Relaxed structures: CdZnO2

Films of CdZnO2 with (11-20) faces were cut to different thicknesses. Each has the bulk's composition, and bare surfaces. Indices refer to the conventional cell of the ordered crystal (P3m1). The in-plane lattice was held at the bulk's, and all atoms relaxed.

The (11-20) surface of CdZnO2 (P3m1), 5.1 Å film, relaxed in r2SCAN (VASP):
12
Lattice="5.6486 0 0 0 5.871 0 0 0 16.3799" pbc="T T F"
O 1.932 0.869 6.381
Cd 2.925 2.734 6.528
O 5.013 2.965 6.615
Zn 0.159 1.266 6.798
O 5.041 0.056 8.19
O 1.947 3.811 8.19
Zn 5.629 4.013 8.19
Cd 2.808 5.807 8.19
Zn 0.159 1.266 9.582
O 5.013 2.965 9.765
Cd 2.925 2.734 9.852
O 1.932 0.869 9.999

The (11-20) surface of CdZnO2 (P3m1), 6.8 Å film, relaxed in r2SCAN (VASP):
16
Lattice="5.6486 0 0 0 5.871 0 0 0 18.0698" pbc="T T F"
O 1.913 0.893 6.324
Cd 2.912 2.745 6.528
O 5.002 2.934 6.664
Zn 0.173 1.25 6.907
Zn 0.013 4.001 8.145
Cd 2.847 5.833 8.065
O 5.059 0.032 8.228
O 1.971 3.84 8.174
O 5.059 2.967 9.842
O 1.971 0.904 9.896
Zn 0.013 1.065 9.925
Cd 2.847 2.898 10.004
Zn 0.173 4.185 11.163
O 5.002 5.869 11.406
Cd 2.912 5.681 11.542
O 1.913 3.828 11.746

The (11-20) surface of CdZnO2 (P3m1), 8.4 Å film, relaxed in r2SCAN (VASP):
20
Lattice="5.6486 0 0 0 5.871 0 0 0 19.7598" pbc="T T F"
O 1.906 0.893 6.294
Cd 2.904 2.751 6.465
O 4.987 2.919 6.705
Zn 0.172 1.239 6.901
O 1.972 3.864 8.098
Cd 2.846 5.858 8.055
O 5.064 0.018 8.244
Zn 0.014 3.97 8.212
O 1.997 0.929 9.88
Zn 0.029 1.028 9.88
Cd 2.874 2.943 9.88
O 5.099 2.959 9.88
O 5.064 0.018 11.516
Zn 0.014 3.97 11.548
O 1.972 3.864 11.662
Cd 2.846 5.858 11.705
Zn 0.172 1.239 12.858
O 4.987 2.919 13.055
Cd 2.904 2.751 13.295
O 1.906 0.893 13.465

The (11-20) surface of CdZnO2 (P3m1), 10.1 Å film, relaxed in r2SCAN (VASP):
24
Lattice="5.6486 0 0 0 5.871 0 0 0 21.4497" pbc="T T F"
O 1.886 0.896 6.263
Cd 2.891 2.747 6.462
O 4.971 2.902 6.751
Zn 0.174 1.226 6.941
Cd 2.862 5.852 7.996
O 1.967 3.871 8.09
Zn 0.014 3.966 8.235
O 5.062 0.01 8.276
O 1.999 0.954 9.796
Zn 0.038 1.021 9.933
Cd 2.873 2.961 9.877
O 5.098 2.95 9.912
O 5.098 0.015 11.537
Zn 0.038 3.957 11.516
Cd 2.873 0.025 11.572
O 1.999 3.889 11.654
Zn 0.014 1.031 13.215
O 5.062 2.945 13.174
O 1.967 0.936 13.36
Cd 2.862 2.916 13.454
Zn 0.174 4.162 14.509
O 4.971 5.837 14.699
Cd 2.891 5.682 14.988
O 1.886 3.832 15.186
